VTiSi (P4/nmm)

This crystal was built from ZrTiSi (P4/nmm) by replacing Zr by V.

r2SCAN: meta-GGA DFT (our DFT code), gave the structure
PBEsol: plane-wave DFT (our DFT code), relaxed for itself

Computing times, on virtual CPUs of a shared AMD EPYC server
Method | k-points | One run
r2SCAN (our DFT code) | 10×10×5 | 24 s on 1 CPU
PBEsol (our DFT code) | 10×10×5 | 26 s on 1 CPU
SCAN (VASP) | 10×10×5 | not given
mBEEF (VASP) | 10×10×5 | not given
HSE06 (our DFT code) | 8×8×4 | 44 s on 2 CPUs
One run is the wall time to compute the 6-atom cell from scratch, at fixed geometry with those k-points, plus any analysis of its bands, orbitals and charges, which differs between methods.

The plasma energy is the unscreened one, from the bands' slopes on the Fermi surface, which was sampled on a fine grid of its own, and not on the k-mesh. It is not the plasmon's energy, which is shifted by transitions between bands. Among metals that have been measured, Drude fits to optical data mostly come within 10% of such values for simple and noble metals. They are up to about 40% lower for transition metals and their compounds, and lower still for strongly correlated ones. The mean over directions is a root mean square, and can be far from the value in any one direction: here the values in the basal plane and along c differ by a factor of up to 1.6. The resistivity is only the part that phonons cause in a perfect, ordered crystal, by the Boltzmann equation with harmonic phonons and no thermal expansion. In tests, half of 74 compounds measured 1.1 to 2 times r2SCAN's value, or 1.2 to 2.1 times PBEsol's, in part from their defects. A quarter measured more, carbides often several times as much, and a few about a third less than was computed. The mean over directions is the inverse of the mean conductivity, and is near a polycrystal's value.

Tetragonal, P4/nmm (No. 129, origin choice 1), with a = 3.497 Å, c = 6.995 Å
Si 2c (0, 1/2, 0.279)
Ti 2a (0, 0, 0)
V 2c (1/2, 0, 0.368)

Formation energy (eV/atom): r2SCAN gives −0.408, PBEsol gives −0.443
Volume per atom (Å³): r2SCAN gives 14.26, PBEsol gives 13.98
Resistivity from phonons at 300 K (mean over directions), in μΩ cm: r2SCAN gives 30.2, PBEsol gives 29.4
Drude plasma energy (mean over directions), in eV: r2SCAN gives 3.96, PBEsol gives 3.83

It has no band gap in r2SCAN, and the states at the Fermi level are mainly V d and Ti d. It has none in HSE06 either.

At 0 K, r2SCAN finds no imaginary vibration in a supercell of 600 atoms.